Computed properties of TaZn2Tl (P4/mmm)

This crystal was derived from NbZn2Al (P4/mmm) by replacing Al by Tl, then replacing Nb by Ta.

How was it computed?
Structure relaxed by r2SCAN in the program VASP. Also run on that structure: RPA@r2SCAN (VASP). Relaxed separately: PBEsol (VASP) and the machine-learned potential SevenNet-l3i5.

Computing times, on virtual CPUs of a shared Intel Xeon server
Method | k-points | One run
r2SCAN (VASP) | 9×9×9 | 2.5 min on 1 CPU
PBEsol (VASP) | 9×9×9 | 35 s on 1 CPU
MGGAC (VASP) | 9×9×9 | 2.6 min on 1 CPU
RPA@r2SCAN (VASP) | n/a | 74 min on 16 CPUs
SevenNet-l3i5 | n/a | under 1 s on 1 CPU
One run is the wall time to compute the 4-atom cell from scratch, at fixed geometry with those k-points, plus any analysis of its bands, orbitals and charges, which differs between methods. The RPA's time for a cell covers about twenty starts of its program, on the primitive cell and several k-meshes, which count as one run.

The RPA's numerical error is about 5 meV per atom in a crystal with a clear gap and 15 in one without, or at times three times that, so it doesn't resolve smaller differences. Optical values are for the mean permittivity over polarisations, from direct transitions, broadened by 0.1 eV or more, and lack excitons, local fields and phonons. They have a k-mesh of their own (18×18×18), which can leave them a few per cent off. Free electrons have Gaussian fillings of 0.2 eV here, and an assumed damping of 0.1 eV. In tests on known metals, the reflectance of orange or red light was typically 5 points off, but up to 30 in coloured ones such as copper and gold. In tests on known crystals, the index and extinction at 193 nm were typically 0.1 off, and at times 0.6. The k-mesh alone can make changes of about 3% in the density of states, so its trend here is hardly resolved.

What does the calculation predict?
Property | Method and value
Formation energy (eV/atom) | r2SCAN gives 0.235, PBEsol gives 0.216, RPA@r2SCAN gives 0.206, SevenNet-l3i5 gives 0.249
Volume per atom (Å³) | r2SCAN gives 17.04, PBEsol gives 16.73, SevenNet-l3i5 gives 17.54
Reflectance at 589 nm (%) | r2SCAN gives 50.7, PBEsol gives 53.7
Refractive index at 589 nm | r2SCAN gives 4.17, PBEsol gives 3.87
Extinction coefficient at 193 nm | r2SCAN gives 3.08, PBEsol gives 3.12
Bulk modulus (GPa) | SevenNet-l3i5 gives 95

It has no band gap in r2SCAN, and the states at the Fermi level are mainly Ta d.

What is known of its stability?
At 0 K, PBEsol finds no imaginary vibration at the zone centre. In r2SCAN it is unstable against its elements.

Where are the atoms?
The crystal is tetragonal, P4/mmm (No. 123), with a = 4.120 Å, c = 4.014 Å. Its sites are Tl 1c (1/2, 1/2, 0); Zn 2e (0, 1/2, 1/2); Ta 1a (0, 0, 0).